Relaxed structures: Ca2GaAl

In Ca2GaAl, one Ga atom in 8 was replaced by In or Pb. All runs used one cell of 32 atoms, in which the atoms and the lattice relaxed.

Ca2GaAl (Cmcm), relaxed in r2SCAN+SOC:
{"group": "Cmcm", "cell": {"a": 9.264, "b": 7.658, "c": 5.542}, "sites": [["Al", "4a", 0, 0, 0], ["Ca", "8g", 0.1801, 0.3503, 0.25], ["Ga", "4c", 0, 0.3007, 0.75]]}

In substituting for Ga in Ca2GaAl (Cmcm), 1 in 8, relaxed in r2SCAN:
{"group": "Fmm2", "cell": {"a": 11.141, "b": 18.611, "c": 15.381}, "sites": [["Al", "8d", 0.1245, 0, 0.1246], ["Al", "8d", 0.1261, 0, 0.6207], ["Al", "16e", 0.1251, 0.2494, 0.3752], ["Ca", "8c", 0, 0.09, 0.4497], ["Ca", "8c", 0, 0.0915, 0.9538], ["Ca", "8c", 0, 0.1593, 0.1991], ["Ca", "8c", 0, 0.162, 0.6996], ["Ca", "16e", 0.247, 0.0912, 0.3005], ["Ca", "16e", 0.2488, 0.16, 0.5503], ["Ga", "4a", 0, 0, 0.2752], ["Ga", "8b", 0.25, 0.25, 0.2247], ["Ga", "8c", 0, 0.2498, 0.5252], ["Ga", "8d", 0.249, 0, 0.9736], ["In", "4a", 0, 0, 0.779]]}

In substituting for Ga in Ca2GaAl (Cmcm), 1 in 8, relaxed in PBEsol:
{"group": "Fmm2", "cell": {"a": 11.095, "b": 18.429, "c": 15.218}, "sites": [["Al", "8d", 0.1247, 0, 0.1248], ["Al", "8d", 0.126, 0, 0.6208], ["Al", "16e", 0.125, 0.2496, 0.3751], ["Ca", "8c", 0, 0.0901, 0.4499], ["Ca", "8c", 0, 0.0917, 0.9545], ["Ca", "8c", 0, 0.1593, 0.1995], ["Ca", "8c", 0, 0.1618, 0.7], ["Ca", "16e", 0.2472, 0.0913, 0.3], ["Ca", "16e", 0.2488, 0.1599, 0.5499], ["Ga", "4a", 0, 0, 0.2769], ["Ga", "8b", 0.25, 0.25, 0.2229], ["Ga", "8c", 0, 0.2497, 0.5269], ["Ga", "8d", 0.2488, 0, 0.9718], ["In", "4a", 0, 0, 0.7807]]}

Pb substituting for Ga in Ca2GaAl (Cmcm), 1 in 8, relaxed in r2SCAN:
{"group": "Fmm2", "cell": {"a": 11.164, "b": 18.605, "c": 15.38}, "sites": [["Al", "8d", 0.1246, 0, 0.6176], ["Al", "8d", 0.126, 0, 0.1253], ["Al", "16e", 0.1248, 0.2498, 0.3751], ["Ca", "8c", 0, 0.0903, 0.4495], ["Ca", "8c", 0, 0.093, 0.9563], ["Ca", "8c", 0, 0.1598, 0.199], ["Ca", "8c", 0, 0.161, 0.6991], ["Ca", "16e", 0.2457, 0.092, 0.3004], ["Ca", "16e", 0.2482, 0.1598, 0.5503], ["Ga", "4a", 0, 0, 0.2751], ["Ga", "8b", 0.25, 0.25, 0.2245], ["Ga", "8c", 0, 0.2496, 0.5256], ["Ga", "8d", 0.2465, 0, 0.9719], ["Pb", "4a", 0, 0, 0.7841]]}

Pb substituting for Ga in Ca2GaAl (Cmcm), 1 in 8, relaxed in PBEsol:
{"group": "Fmm2", "cell": {"a": 11.116, "b": 18.441, "c": 15.213}, "sites": [["Al", "8d", 0.125, 0, 0.6178], ["Al", "8d", 0.1258, 0, 0.1254], ["Al", "16e", 0.1249, 0.25, 0.8751], ["Ca", "8c", 0, 0.0903, 0.4498], ["Ca", "8c", 0, 0.0932, 0.9571], ["Ca", "8c", 0, 0.1597, 0.1994], ["Ca", "8c", 0, 0.161, 0.6995], ["Ca", "16e", 0.2458, 0.0921, 0.2998], ["Ca", "16e", 0.2481, 0.1598, 0.5499], ["Ga", "4a", 0, 0, 0.277], ["Ga", "8b", 0.25, 0.25, 0.2227], ["Ga", "8c", 0, 0.2494, 0.5272], ["Ga", "8d", 0.2464, 0, 0.9703], ["Pb", "4a", 0, 0, 0.7853]]}

Pb substituting for Ga in Ca2GaAl (Cmcm), 1 in 8, relaxed in r2SCAN+SOC:
{"group": "Fmm2", "cell": {"a": 11.144, "b": 18.592, "c": 15.394}, "sites": [["Al", "8d", 0.1242, 0, 0.6175], ["Al", "8d", 0.1264, 0, 0.1254], ["Al", "16e", 0.1248, 0.2499, 0.3751], ["Ca", "8c", 0, 0.0903, 0.4495], ["Ca", "8c", 0, 0.0928, 0.956], ["Ca", "8c", 0, 0.16, 0.199], ["Ca", "8c", 0, 0.1608, 0.699], ["Ca", "16e", 0.2459, 0.092, 0.3004], ["Ca", "16e", 0.2482, 0.1599, 0.5503], ["Ga", "4a", 0, 0, 0.2748], ["Ga", "8b", 0.25, 0.25, 0.2244], ["Ga", "8c", 0, 0.2498, 0.5256], ["Ga", "8d", 0.2465, 0, 0.9721], ["Pb", "4a", 0, 0, 0.7844]]}
